Cubic Mg3LaMn4O12 from first principles

The starting structure is that of PrRu4Cu3O12 (Im-3), with Ru replaced by Mn, Pr replaced by La, and Cu replaced by Mg.

Method
VASP relaxed the atoms and the lattice in PBE+U, with PBE PAW potentials (O, Mg, Mn_pv, La), a 520 eV cutoff, Gaussian smearing of 0.05 eV, U = 3.9 eV on Mn d and 4×4×4 k-points along the computed cell's own vectors. r2SCAN was run once at that geometry, with no U, from the same starting spins. The spins are collinear and spin–orbit coupling is left out, so no moment has an orbital part. An atom's moment is the part within a sphere round it, so the atoms' moments needn't add up to the cell's. In a test, such moments on V to Ni lay typically 0.2 to 0.4 μB from measured ordered moments. In a test, a search of spin orders like the one below ended with antiparallel spins for three in four known antiferromagnets, and with parallel ones for seven in eight ferromagnets.

Computing times, on virtual CPUs of a shared Intel Xeon server
Method | k-points | Work | Runs | Total CPU time
PBE+U (VASP) | 4×4×4 | 1 cell of 20 atoms, relaxed | 5 | 56 min
r2SCAN (VASP) | 4×4×4 | 1 cell of 20 atoms, fixed geometry | 1 | 10 min
A total includes any relaxation, mostly from another method's geometry, and further runs for band edges, spin states, other properties or references, whose cells and meshes can differ.

A machine-learned potential finds that the relaxed structure, once disturbed, distorts and gains about 7 meV per atom or more. In a metal, r2SCAN tends to overstate moments. The PBE+U formation energy is against the pure elements, each relaxed by the same method but with no U on Mn. It includes the fitted corrections of Wang et al. (2021) that the Materials Project uses: −0.687 eV for each O and −1.668 eV for each Mn. In a test on known compounds, such values lay typically 0.05 eV per atom from measured enthalpies, and over 0.18 in one case of ten. It doesn't show whether the crystal is stable against other compounds.

Structure
The crystal is cubic, Im-3 (No. 204), with a = 7.456 Å. These and the sites are of the conventional cell, and the computed one has 20 atoms.

Element | Site | Position | Spin moment in PBE+U (μB) | Spin moment in r2SCAN (μB)
O | 24g | 0, 0.2997, 0.1880 | −0.07 | 0.00
Mg | 6b | 0, 0, 1/2 | 0.00 | 0.01
Mn | 8c | 1/4, 1/4, 1/4 | 3.39 | 3.15
La | 2a | 0, 0, 0 | 0.01 | 0.00

Results
Property | Method and value
Net spin moment of the 20-atom cell | PBE+U gives 13.00 μB, r2SCAN gives 13.00 μB
Formation energy | PBE+U gives −2.478 eV/atom
Volume | PBE+U gives 10.36 Å³ per atom

In PBE+U the state given has parallel spins, and no gap or one of under 0.1 eV. Its spins started with sizes of 5 μB on Mn. The crystal was first relaxed from a start with parallel spins, and two other patterns of signs were then tried at that geometry. The first state is the one given. The nearest other had antiparallel spins that don't cancel, with a net moment of 7.00 μB for this cell, and lay 59 meV per atom of Mn above it. An order that wasn't tried may lie lower. The relaxation kept the symmetry of the atoms and their starting spins. Any distortions of under 0.02 Å were then averaged out.